Relaxed structures: MnIr2Ga

In MnIr2Ga, every Mn atom was replaced by Mg, Sc or Ti. Each began in the structure of MnIr2Ga, and the atoms and the lattice relaxed within its symmetry.

MnIr2Ga (Fm-3m), spin-polarized, relaxed in rev-vdW-DF2 (VASP):
{"group": "Fm-3m", "cell": {"a": 6.05}, "sites": [["Ga", "4b", 0, 0, 0.5], ["Ir", "8c", 0.25, 0.25, 0.25], ["Mn", "4a", 0, 0, 0]]}

MnIr2Ga (Fm-3m), spin-polarized, relaxed in MS-B86bl (VASP):
{"group": "Fm-3m", "cell": {"a": 6.03}, "sites": [["Ga", "4b", 0, 0, 0.5], ["Ir", "8c", 0.25, 0.25, 0.25], ["Mn", "4a", 0, 0, 0]]}

MnIr2Ga (Fm-3m), spin-polarized, relaxed in HSE06 (our DFT code):
{"group": "Fm-3m", "cell": {"a": 6.066}, "sites": [["Ga", "4b", 0, 0, 0.5], ["Ir", "8c", 0.25, 0.25, 0.25], ["Mn", "4a", 0, 0, 0]]}

MnIr2Ga (Fm-3m), spin-polarized, relaxed in HSE12 (our DFT code):
{"group": "Fm-3m", "cell": {"a": 6.065}, "sites": [["Ga", "4b", 0, 0, 0.5], ["Ir", "8c", 0.25, 0.25, 0.25], ["Mn", "4a", 0, 0, 0]]}

MgIr2Ga (Fm-3m), relaxed in PBEsol (our DFT code):
{"group": "Fm-3m", "cell": {"a": 6.066}, "sites": [["Ga", "4b", 0, 0, 0.5], ["Ir", "8c", 0.25, 0.25, 0.25], ["Mg", "4a", 0, 0, 0]]}

MgIr2Ga (Fm-3m), relaxed in MS-B86bl (VASP):
{"group": "Fm-3m", "cell": {"a": 6.085}, "sites": [["Ga", "4b", 0, 0, 0.5], ["Ir", "8c", 0.25, 0.25, 0.25], ["Mg", "4a", 0, 0, 0]]}

MgIr2Ga (Fm-3m), relaxed in HSE12 (our DFT code):
{"group": "Fm-3m", "cell": {"a": 6.059}, "sites": [["Ga", "4b", 0, 0, 0.5], ["Ir", "8c", 0.25, 0.25, 0.25], ["Mg", "4a", 0, 0, 0]]}

ScIr2Ga (Fm-3m), relaxed in PBEsol (our DFT code):
{"group": "Fm-3m", "cell": {"a": 6.183}, "sites": [["Ga", "4b", 0, 0, 0.5], ["Ir", "8c", 0.25, 0.25, 0.25], ["Sc", "4a", 0, 0, 0]]}

ScIr2Ga (Fm-3m), relaxed in MS-B86bl (VASP):
{"group": "Fm-3m", "cell": {"a": 6.215}, "sites": [["Ga", "4b", 0, 0, 0.5], ["Ir", "8c", 0.25, 0.25, 0.25], ["Sc", "4a", 0, 0, 0]]}

ScIr2Ga (Fm-3m), relaxed in HSE12 (our DFT code):
{"group": "Fm-3m", "cell": {"a": 6.192}, "sites": [["Ga", "4b", 0, 0, 0.5], ["Ir", "8c", 0.25, 0.25, 0.25], ["Sc", "4a", 0, 0, 0]]}

TiIr2Ga (Fm-3m), unstable to distortion according to a learned potential, relaxed in rev-vdW-DF2 (VASP):
{"group": "Fm-3m", "cell": {"a": 6.145}, "sites": [["Ga", "4b", 0, 0, 0.5], ["Ir", "8c", 0.25, 0.25, 0.25], ["Ti", "4a", 0, 0, 0]]}

TiIr2Ga (Fm-3m), unstable to distortion according to a learned potential, relaxed in MS-B86bl (VASP):
{"group": "Fm-3m", "cell": {"a": 6.129}, "sites": [["Ga", "4b", 0, 0, 0.5], ["Ir", "8c", 0.25, 0.25, 0.25], ["Ti", "4a", 0, 0, 0]]}

TiIr2Ga (Fm-3m), unstable to distortion according to a learned potential, relaxed in HSE12 (our DFT code):
{"group": "Fm-3m", "cell": {"a": 6.106}, "sites": [["Ga", "4b", 0, 0, 0.5], ["Ir", "8c", 0.25, 0.25, 0.25], ["Ti", "4a", 0, 0, 0]]}

TiIr2Ga (Fm-3m), held on the lattice of MnIr2Ga, relaxed in PBEsol (our DFT code):
{"group": "Fm-3m", "cell": {"a": 6.008}, "sites": [["Ga", "4b", 0, 0, 0.5], ["Ir", "8c", 0.25, 0.25, 0.25], ["Ti", "4a", 0, 0, 0]]}

TiIr2Ga (Fm-3m), held on the lattice of MnIr2Ga, relaxed in r2SCAN (our DFT code):
{"group": "Fm-3m", "cell": {"a": 6.046}, "sites": [["Ga", "4b", 0, 0, 0.5], ["Ir", "8c", 0.25, 0.25, 0.25], ["Ti", "4a", 0, 0, 0]]}

TiIr2Ga (Fm-3m), held on the lattice of MnIr2Ga, relaxed in MS-B86bl (VASP):
{"group": "Fm-3m", "cell": {"a": 6.03}, "sites": [["Ga", "4b", 0, 0, 0.5], ["Ir", "8c", 0.25, 0.25, 0.25], ["Ti", "4a", 0, 0, 0]]}

TiIr2Ga (Fm-3m), held on the lattice of MnIr2Ga, relaxed in HSE06 (our DFT code):
{"group": "Fm-3m", "cell": {"a": 6.065}, "sites": [["Ga", "4b", 0, 0, 0.5], ["Ir", "8c", 0.25, 0.25, 0.25], ["Ti", "4a", 0, 0, 0]]}

TiIr2Ga (Fm-3m), held on the lattice of MnIr2Ga, relaxed in HSE12 (our DFT code):
{"group": "Fm-3m", "cell": {"a": 6.065}, "sites": [["Ga", "4b", 0, 0, 0.5], ["Ir", "8c", 0.25, 0.25, 0.25], ["Ti", "4a", 0, 0, 0]]}
